TlAsGe2N4 (I-4)

This crystal was built from TlBiGe2N4 (I-4; itself made from CdGeN2 by substitution) by replacing Bi by As.

Method
Structure relaxed by PBEsol in the program VASP. Relaxed separately: the machine-learned potential MACE-MPA-0.

Computing times, on virtual CPUs of a shared server
Method | k-points | One run
PBEsol (VASP) | 10×10×10 | 2.2 min on 4 CPUs
SCAN (VASP) | 10×10×10 | 4.1 min on 4 CPUs
MACE-MPA-0 | n/a | under 1 s on 1 CPU
One run is the wall time to compute the 8-atom cell from scratch, at fixed geometry with those k-points, plus any analysis of its bands, orbitals and charges, which differs between methods.

A machine-learned potential finds that this structure, once disturbed, distorts and gains at least 302 meV per atom. The density of states is a broadened average over interpolated bands, and can be 20% or more from the value at the Fermi level itself.

Structure
{"space_group": "I-4 (No. 82)", "abc_angstrom": [5.154, 5.154, 8.302], "angles": [90, 90, 90], "sites": [["N", "8g", 0.234, 0.3313, 0.3865], ["Ge", "2c", 0, 0.5, 0.25], ["Ge", "2a", 0, 0, 0], ["Tl", "2d", 0.5, 0, 0.25], ["As", "2b", 0, 0, 0.5]]}

Properties
Property | PBEsol | MACE-MPA-0
Formation energy (eV/atom) | 0.423 | 0.399
Volume per atom (Å³) | 13.78 | 14.31
Density of states at E_F (states/eV per atom) | 0.69 | n/a

It has no band gap in PBEsol, and the states at the Fermi level are mainly N p and As p. In GPAW, PBEsol gives a formation energy of 0.467 eV/atom.

Stability
At 0 K, MACE-MPA-0 finds it unstable, with imaginary vibration at the zone centre (down to 158i cm⁻¹). In PBEsol it is unstable against its elements.